Relaxed structures: NaAlSe2

In NaAlSe2, one Se atom in 16 was replaced by P, Cl or Br. All runs used one cell of 32 atoms, in which the atoms and the lattice relaxed.

P substituting for Se in NaAlSe2 (I-42d), 1 in 16, spin-polarized, relaxed in HSE06:
32
Lattice="-6.5539 -6.584 0.019 -6.5539 6.584 0.019 -6.5279 0 -9.7913" pbc="T T T"
Al -16.346 -3.285 -9.759
Al -16.36 3.275 -9.757
Se -11.031 -1.646 -8.558
Se -15.13 1.617 -8.555
Se -11.043 4.945 -8.578
Se -8.551 1.675 -8.524
Na -13.075 3.278 -7.367
Al -16.381 -0.005 -7.294
Al -9.803 0.012 -7.339
Na -13.061 -3.227 -7.189
Se -8.147 -1.233 -6.157
P -11.453 -5.398 -6.098
Se -11.453 1.225 -6.098
Se -14.759 -1.233 -6.04
Na -9.845 -3.227 -5.008
Al -13.103 0.012 -4.857
Al -6.525 -0.005 -4.902
Na -9.831 3.278 -4.83
Se -7.801 -4.909 -3.691
Se -11.876 -1.646 -3.639
Se -5.309 -1.639 -3.637
Se -7.776 1.617 -3.642
Al -6.56 -3.285 -2.437
Na -9.832 -0.001 -2.388
Na -3.245 -0.007 -2.413
Al -6.547 3.275 -2.439
Se -8.189 -2.055 -1.203
Se -11.484 2.051 -1.191
Se -4.894 2.051 -1.214
Se -8.189 4.501 -1.203
Na -6.546 -0.001 -0.017
Na -6.58 6.577 -0.011

P substituting for Se in NaAlSe2 (I-42d), 1 in 16, spin-polarized, relaxed in PBEsol:
32
Lattice="-6.6308 -6.6561 0.0212 -6.6308 6.6561 0.0212 -6.6 0 -9.2956" pbc="T T T"
Al -16.531 -3.313 -9.256
Al -16.546 3.308 -9.252
Se -11.187 5.015 -8.155
Se -11.172 -1.673 -8.108
Se -15.284 1.616 -8.133
Se -8.634 1.703 -8.077
Al -9.912 0.011 -6.963
Na -13.216 3.304 -7.037
Al -16.575 0.002 -6.902
Na -13.215 -3.267 -6.762
Se -8.223 -1.269 -5.868
P -11.585 -5.429 -5.786
Se -11.585 1.255 -5.786
Se -14.946 -1.269 -5.704
Na -9.955 -3.267 -4.81
Al -6.594 0.002 -4.67
Al -13.257 0.011 -4.609
Na -9.953 3.304 -4.535
Se -7.905 -4.954 -3.517
Se -11.997 -1.673 -3.463
Se -5.351 -1.641 -3.438
Se -7.885 1.616 -3.439
Al -6.638 -3.313 -2.316
Na -3.265 0.001 -2.306
Al -6.624 3.308 -2.32
Na -9.962 -0.009 -2.223
Se -4.943 2.063 -1.155
Se -8.285 -2.059 -1.138
Se -11.626 2.063 -1.121
Se -8.285 4.563 -1.138
Na -6.607 -0.009 -0.053
Na -0.042 0.001 -0.013

P substituting for Se in NaAlSe2 (I-42d), 1 in 16, spin-polarized, relaxed in r2SCAN:
32
Lattice="-6.5833 -6.6112 0.0187 -6.5833 6.6112 0.0187 -6.5572 0 -9.5973" pbc="T T T"
Al -16.419 -3.296 -9.565
Al -16.433 3.288 -9.562
Se -11.088 -1.654 -8.386
Se -15.19 1.62 -8.389
Se -8.584 1.682 -8.354
Se -11.099 4.97 -8.411
Al -9.848 0.011 -7.193
Na -13.132 3.291 -7.232
Al -16.455 -0.003 -7.144
Na -13.122 -3.246 -7.035
P -11.504 -5.412 -5.977
Se -8.183 -1.247 -6.038
Se -11.504 1.238 -5.977
Se -14.826 -1.247 -5.916
Na -9.887 -3.246 -4.919
Al -13.161 0.011 -4.762
Al -6.554 -0.003 -4.811
Na -9.877 3.291 -4.723
Se -7.842 -4.929 -3.619
Se -11.921 -1.654 -3.568
Se -5.326 -1.641 -3.562
Se -7.819 1.62 -3.565
Al -6.59 -3.296 -2.39
Na -3.257 -0.006 -2.363
Al -6.576 3.288 -2.392
Na -9.879 -0.003 -2.331
Se -8.226 -2.056 -1.179
Se -11.537 2.055 -1.168
Se -4.915 2.055 -1.19
Se -8.226 4.526 -1.179
Na -6.573 -0.003 -0.027
Na -0.028 -0.006 -0.031

Cl substituting for Se in NaAlSe2 (I-42d), 1 in 16, spin-polarized, relaxed in HSE06:
32
Lattice="-6.5818 -6.4626 0.0746 -6.5818 6.4626 0.0746 -6.476 0 -10.0072" pbc="T T T"
Al -9.761 3.225 -9.966
Na -13.064 -6.379 -9.906
Se -14.912 1.652 -8.849
Se -10.939 4.931 -8.773
Se -8.57 1.6 -8.665
Se -10.995 -1.716 -8.635
Al -16.17 0.097 -7.536
Al -9.82 -0.02 -7.412
Na -13.011 3.333 -7.446
Na -13.045 -3.333 -7.282
Cl -11.452 -5.489 -6.171
Se -14.702 -1.236 -6.189
Se -8.202 -1.236 -6.152
Se -11.452 1.219 -6.171
Na -9.859 -3.333 -5.059
Al -13.084 -0.02 -4.929
Na -9.893 3.333 -4.896
Al -6.733 0.097 -4.806
Se -7.752 -4.863 -3.75
Se -11.909 -1.716 -3.707
Se -5.383 -1.531 -3.643
Se -7.992 1.652 -3.492
Na -3.258 0.083 -2.51
Al -6.561 -3.238 -2.45
Al -6.618 3.266 -2.398
Na -9.956 -0.094 -2.284
Se -8.214 -2.08 -1.167
Se -4.937 2.03 -1.212
Se -8.214 4.567 -1.167
Se -11.491 2.03 -1.122
Na -6.472 -0.094 -0.05
Al -9.81 3.266 0.064

Cl substituting for Se in NaAlSe2 (I-42d), 1 in 16, spin-polarized, relaxed in PBEsol:
32
Lattice="-6.6586 -6.555 0.0488 -6.6586 6.555 0.0488 -6.5847 0 -9.5414" pbc="T T T"
Al -9.908 3.28 -9.507
Se -15.15 1.683 -8.439
Se -11.124 5.011 -8.376
Se -8.679 1.627 -8.277
Se -11.18 -1.734 -8.245
Al -16.398 0.069 -7.199
Al -9.96 -0.02 -7.092
Na -13.191 3.362 -7.138
Na -13.23 -3.381 -6.94
Cl -11.606 -5.54 -5.908
Se -14.894 -1.276 -5.924
Se -8.319 -1.276 -5.893
Se -11.606 1.251 -5.908
Na -9.983 -3.381 -4.877
Al -13.253 -0.02 -4.725
Na -10.022 3.362 -4.679
Al -6.815 0.069 -4.618
Se -7.875 -4.928 -3.589
Se -12.032 -1.734 -3.572
Se -5.43 -1.544 -3.49
Se -8.063 1.683 -3.378
Al -6.646 -3.275 -2.359
Na -3.304 0.083 -2.357
Al -6.685 3.31 -2.298
Na -10.054 -0.086 -2.237
Se -8.314 -2.076 -1.138
Se -11.619 2.047 -1.136
Se -5.009 2.047 -1.139
Se -8.314 4.631 -1.138
Na -6.666 -6.472 0.033
Na -6.574 -0.086 -0.038
Al -9.943 3.31 0.022

Cl substituting for Se in NaAlSe2 (I-42d), 1 in 16, spin-polarized, relaxed in r2SCAN:
32
Lattice="-6.6105 -6.4779 0.0742 -6.6105 6.4779 0.0742 -6.503 0 -9.8336" pbc="T T T"
Al -9.8 3.238 -9.784
Na -13.12 -6.383 -9.733
Se -14.968 1.653 -8.716
Se -10.99 4.955 -8.62
Se -11.052 -1.726 -8.476
Se -8.599 1.606 -8.505
Al -16.226 0.099 -7.402
Al -9.864 -0.022 -7.279
Na -13.068 3.342 -7.326
Na -13.092 -3.36 -7.119
Cl -11.501 -5.495 -6.063
Se -14.757 -1.255 -6.086
Se -11.501 1.232 -6.063
Se -8.245 -1.255 -6.039
Na -9.911 -3.36 -5.006
Al -13.138 -0.022 -4.846
Na -9.934 3.342 -4.799
Al -6.777 0.099 -4.723
Se -7.793 -4.872 -3.695
Se -11.95 -1.726 -3.65
Se -5.402 -1.523 -3.579
Se -8.034 1.653 -3.409
Na -3.272 0.095 -2.466
Al -6.592 -3.24 -2.415
Al -6.645 3.276 -2.349
Na -10.001 -0.102 -2.229
Se -4.959 2.033 -1.177
Se -8.25 -2.08 -1.146
Se -11.541 2.033 -1.115
Se -8.25 4.592 -1.146
Na -6.499 -0.102 -0.062
Al -9.855 3.276 0.058

Br substituting for Se in NaAlSe2 (I-42d), 1 in 16, spin-polarized, relaxed in HSE06:
32
Lattice="-6.5977 -6.4708 0.1112 -6.5977 6.4708 0.1112 -6.4396 0 -10.0334" pbc="T T T"
Na -13.057 -6.397 -9.858
Se -14.846 1.637 -8.883
Se -10.893 4.921 -8.809
Se -10.949 -1.691 -8.677
Se -8.556 1.591 -8.662
Al -16.106 0.086 -7.569
Na -13.046 -3.249 -7.412
Al -9.811 -0.017 -7.397
Na -13 3.348 -7.417
Se -14.689 -1.245 -6.163
Br -11.447 -5.468 -6.146
Se -8.206 -1.245 -6.128
Se -11.447 1.215 -6.146
Na -9.849 -3.249 -4.88
Al -13.083 -0.017 -4.895
Na -9.894 3.348 -4.874
Al -6.788 0.086 -4.723
Se -7.741 -4.88 -3.74
Se -11.945 -1.691 -3.615
Se -5.404 -1.55 -3.594
Se -8.049 1.637 -3.408
Na -3.239 0.074 -2.545
Al -6.563 -3.271 -2.412
Al -6.641 3.269 -2.374
Na -9.998 -0.102 -2.12
Se -4.923 2.024 -1.25
Se -8.227 -2.126 -1.129
Se -8.227 4.57 -1.129
Se -11.531 2.024 -1.008
Na -6.457 -0.102 -0.138
Al -3.294 3.199 0.043
Al -9.814 3.269 0.116

Br substituting for Se in NaAlSe2 (I-42d), 1 in 16, spin-polarized, relaxed in PBEsol:
32
Lattice="-6.6776 -6.5631 0.09 -6.6776 6.5631 0.09 -6.541 0 -9.5653" pbc="T T T"
Na -6.572 0.05 -9.52
Se -15.082 1.649 -8.489
Se -11.072 4.988 -8.391
Se -11.128 -1.673 -8.323
Se -8.659 1.618 -8.263
Na -13.21 -3.278 -7.171
Al -16.325 0.053 -7.215
Al -9.951 -0.012 -7.069
Na -13.199 3.368 -7.087
Br -11.6 -5.501 -5.877
Se -14.864 -1.297 -5.891
Se -8.337 -1.297 -5.863
Se -11.6 1.252 -5.877
Al -13.25 -0.012 -4.685
Na -10.002 3.368 -4.667
Na -9.991 -3.278 -4.583
Al -6.876 0.053 -4.539
Se -7.864 -4.945 -3.581
Se -5.451 -1.575 -3.454
Se -12.073 -1.673 -3.431
Se -8.119 1.649 -3.265
Na -3.274 0.05 -2.414
Al -6.65 -3.311 -2.32
Al -6.706 3.313 -2.276
Na -10.105 -0.072 -1.981
Se -4.964 2.046 -1.219
Se -8.33 -2.125 -1.094
Se -8.33 4.621 -1.094
Se -11.696 2.046 -0.969
Na -6.555 -0.072 -0.208
Al -3.332 3.252 0.042
Al -9.953 3.313 0.087

Br substituting for Se in NaAlSe2 (I-42d), 1 in 16, spin-polarized, relaxed in r2SCAN:
32
Lattice="-6.6217 -6.4878 0.1136 -6.6217 6.4878 0.1136 -6.4567 0 -9.8731" pbc="T T T"
Na -13.102 -6.41 -9.688
Se -14.885 1.636 -8.754
Se -10.933 4.939 -8.669
Se -10.991 -1.692 -8.539
Se -8.575 1.598 -8.512
Al -16.15 0.084 -7.446
Na -13.077 -3.264 -7.288
Al -9.843 -0.016 -7.273
Na -13.045 3.357 -7.297
Se -14.733 -1.262 -6.061
Br -11.485 -5.47 -6.043
Se -8.237 -1.262 -6.025
Se -11.485 1.225 -6.043
Na -9.893 -3.264 -4.798
Al -13.127 -0.016 -4.813
Na -9.925 3.357 -4.789
Al -6.82 0.084 -4.64
Se -7.773 -4.89 -3.687
Se -11.979 -1.692 -3.547
Se -5.415 -1.549 -3.53
Se -8.084 1.636 -3.331
Na -3.246 0.077 -2.511
Al -6.587 -3.278 -2.374
Al -6.663 3.278 -2.33
Na -10.035 -0.104 -2.049
Se -4.935 2.025 -1.23
Se -8.257 -2.128 -1.106
Se -8.257 4.592 -1.106
Se -11.578 2.025 -0.983
Na -6.478 -0.104 -0.163
Al -3.304 3.21 0.048
Al -9.85 3.278 0.118
